Relaxed structures: AgAuAl2O4

Hydrostatic pressure was applied to AgAuAl2O4. The atoms and the lattice relaxed at each pressure.

AgAuAl2O4 (P-6m2), relaxed in LDA (SIESTA):
{"group": "P-6m2", "cell": {"a": 2.869, "c": 12.1}, "sites": [["Ag", "1a", 0, 0, 0], ["Al", "2i", "2/3", "1/3", 0.2497], ["Au", "1d", "1/3", "2/3", 0.5], ["O", "2g", 0, 0, 0.1712], ["O", "2h", "1/3", "2/3", 0.3275]]}

AgAuAl2O4 (P-6m2), at 2.5 GPa, relaxed in r2SCAN (VASP):
{"group": "P-6m2", "cell": {"a": 2.875, "c": 12.205}, "sites": [["Ag", "1a", 0, 0, 0], ["Al", "2i", "2/3", "1/3", 0.25], ["Au", "1d", "1/3", "2/3", 0.5], ["O", "2g", 0, 0, 0.172], ["O", "2h", "1/3", "2/3", 0.3272]]}

AgAuAl2O4 (P-6m2), at 2.5 GPa, relaxed in PBEsol (VASP):
{"group": "P-6m2", "cell": {"a": 2.874, "c": 12.146}, "sites": [["Ag", "1a", 0, 0, 0], ["Al", "2i", "2/3", "1/3", 0.2497], ["Au", "1d", "1/3", "2/3", 0.5], ["O", "2g", 0, 0, 0.1711], ["O", "2h", "1/3", "2/3", 0.3278]]}

AgAuAl2O4 (P-6m2), at 2.5 GPa, relaxed in SCAN (VASP):
{"group": "P-6m2", "cell": {"a": 2.866, "c": 12.15}, "sites": [["Ag", "1a", 0, 0, 0], ["Al", "2i", "2/3", "1/3", 0.2503], ["Au", "1d", "1/3", "2/3", 0.5], ["O", "2g", 0, 0, 0.1721], ["O", "2h", "1/3", "2/3", 0.3277]]}

AgAuAl2O4 (P-6m2), at 2.5 GPa, relaxed in LDA (SIESTA):
{"group": "P-6m2", "cell": {"a": 2.855, "c": 12.068}, "sites": [["Ag", "1a", 0, 0, 0], ["Al", "2i", "2/3", "1/3", 0.2496], ["Au", "1d", "1/3", "2/3", 0.5], ["O", "2g", 0, 0, 0.171], ["O", "2h", "1/3", "2/3", 0.3276]]}

AgAuAl2O4 (P-6m2), at 5 GPa, relaxed in r2SCAN (VASP):
{"group": "P-6m2", "cell": {"a": 2.861, "c": 12.17}, "sites": [["Ag", "1a", 0, 0, 0], ["Al", "2i", "2/3", "1/3", 0.2499], ["Au", "1d", "1/3", "2/3", 0.5], ["O", "2g", 0, 0, 0.1718], ["O", "2h", "1/3", "2/3", 0.3273]]}

AgAuAl2O4 (P-6m2), at 5 GPa, relaxed in PBEsol (VASP):
{"group": "P-6m2", "cell": {"a": 2.86, "c": 12.113}, "sites": [["Ag", "1a", 0, 0, 0], ["Al", "2i", "2/3", "1/3", 0.2497], ["Au", "1d", "1/3", "2/3", 0.5], ["O", "2g", 0, 0, 0.1709], ["O", "2h", "1/3", "2/3", 0.3278]]}

AgAuAl2O4 (P-6m2), at 5 GPa, relaxed in SCAN (VASP):
{"group": "P-6m2", "cell": {"a": 2.853, "c": 12.117}, "sites": [["Ag", "1a", 0, 0, 0], ["Al", "2i", "2/3", "1/3", 0.2502], ["Au", "1d", "1/3", "2/3", 0.5], ["O", "2g", 0, 0, 0.1718], ["O", "2h", "1/3", "2/3", 0.3277]]}

AgAuAl2O4 (P-6m2), at 5 GPa, relaxed in LDA (SIESTA):
{"group": "P-6m2", "cell": {"a": 2.841, "c": 12.037}, "sites": [["Ag", "1a", 0, 0, 0], ["Al", "2i", "2/3", "1/3", 0.2496], ["Au", "1d", "1/3", "2/3", 0.5], ["O", "2g", 0, 0, 0.1708], ["O", "2h", "1/3", "2/3", 0.3277]]}

AgAuAl2O4 (P-6m2), at 10 GPa, relaxed in r2SCAN (VASP):
{"group": "P-6m2", "cell": {"a": 2.835, "c": 12.107}, "sites": [["Ag", "1a", 0, 0, 0], ["Al", "2i", "2/3", "1/3", 0.2497], ["Au", "1d", "1/3", "2/3", 0.5], ["O", "2g", 0, 0, 0.1713], ["O", "2h", "1/3", "2/3", 0.3274]]}

AgAuAl2O4 (P-6m2), at 10 GPa, relaxed in PBEsol (VASP):
{"group": "P-6m2", "cell": {"a": 2.833, "c": 12.052}, "sites": [["Ag", "1a", 0, 0, 0], ["Al", "2i", "2/3", "1/3", 0.2495], ["Au", "1d", "1/3", "2/3", 0.5], ["O", "2g", 0, 0, 0.1704], ["O", "2h", "1/3", "2/3", 0.328]]}

AgAuAl2O4 (P-6m2), at 10 GPa, relaxed in SCAN (VASP):
{"group": "P-6m2", "cell": {"a": 2.828, "c": 12.056}, "sites": [["Ag", "1a", 0, 0, 0], ["Al", "2i", "2/3", "1/3", 0.2501], ["Au", "1d", "1/3", "2/3", 0.5], ["O", "2g", 0, 0, 0.1716], ["O", "2h", "1/3", "2/3", 0.328]]}

AgAuAl2O4 (P-6m2), at 10 GPa, relaxed in LDA (SIESTA):
{"group": "P-6m2", "cell": {"a": 2.815, "c": 11.981}, "sites": [["Ag", "1a", 0, 0, 0], ["Al", "2i", "2/3", "1/3", 0.2494], ["Au", "1d", "1/3", "2/3", 0.5], ["O", "2g", 0, 0, 0.1704], ["O", "2h", "1/3", "2/3", 0.3278]]}
